Crystal record: HfZrVN3 (I4mm)

HfZrVN3 was built from HfZrTiN3 (I4mm; itself made from TiN by substitution) by replacing Ti by V.

Method
Structure relaxed by PBEsol in the program VASP. Relaxed separately: the machine-learned potential MACE-MPA-0.

Computing times, on virtual CPUs of a shared server
Method | k-points | One run
PBEsol (VASP) | 11×11×11 | 2.9 min on 2 CPUs
r2SCAN (VASP) | 11×11×11 | 3.6 min on 4 CPUs
MACE-MPA-0 | n/a | under 1 s on 1 CPU
One run is the wall time to compute the 6-atom cell from scratch, at fixed geometry with those k-points, plus any analysis of its bands, orbitals and charges, which differs between methods.

A machine-learned potential finds that this structure, once disturbed, distorts and gains at least 7 meV per atom. The plasma energy is the unscreened one, from the bands' slopes on the Fermi surface, which was sampled on a fine grid of its own, and not on the k-mesh. It is not the plasmon's energy, which is shifted by transitions between bands. Among metals that have been measured, Drude fits to optical data mostly come within 10% of such values for simple and noble metals. They are up to about 40% lower for transition metals and their compounds, and lower still for strongly correlated ones. The mean over directions is a root mean square, and can be far from the value in any one direction: here the values in the basal plane and along c differ by a factor of up to 2.5. Spin-orbit coupling can matter with Hf: in tests on metals with 5d elements, it lowered the plasma energy by 5% typically and 17% at most. The spins were started parallel, and another order may lie lower.

Structure
The crystal is tetragonal, I4mm (No. 107), with a = 3.121 Å, c = 13.275 Å. Its sites are N 2a (0, 0, 0.1672), 2a (0, 0, 0.8357), 2a (0, 0, 0.4974); V 2a (0, 0, 0.0020); Zr 2a (0, 0, 0.6571); Hf 2a (0, 0, 0.3406).

Stability
At 0 K, MACE-MPA-0 finds it unstable, with imaginary vibration in a supercell of 24 atoms (down to 53i cm⁻¹).

Properties
Property | PBEsol | MACE-MPA-0
Formation energy (eV/atom) | −1.656 | −1.503
Spin moment per atom (μB) | 0.15 | n/a
Volume per atom (Å³) | 10.78 | 11.15
Drude plasma energy (mean over directions), in eV | 5.89 | n/a

It has no band gap in PBEsol, and the states at the Fermi level are mainly V d. With 15×15×15 k-points in place of 11×11×11, PBEsol gives a spin moment per atom of 0.18 μB. r2SCAN in the program VASP disagrees on the spin moment per atom, giving 0.36 μB.